Relaxed structures: V3Ga

The crystal structure of V3Ga was changed from P63/mmc to Cmmm or Pm-3n. The composition was held, and the atoms and the lattice relaxed within each structure's symmetry.

V3Ga (Cmmm), relaxed in PBE (GPAW) (doubtful):
{"group": "Cmmm", "cell": {"a": 3.18, "b": 4.163, "c": 8.435}, "sites": [["Ga", "2a", 0, 0, 0], ["V", "2d", 0, 0, 0.5], ["V", "4l", 0, 0.5, 0.2541]]}

V3Ga (Pm-3n), spin-polarized, relaxed in PBE (GPAW):
{"group": "Pm-3n", "cell": {"a": 4.798}, "sites": [["Ga", "2a", 0, 0, 0], ["V", "6c", 0, 0.5, 0.25]]}
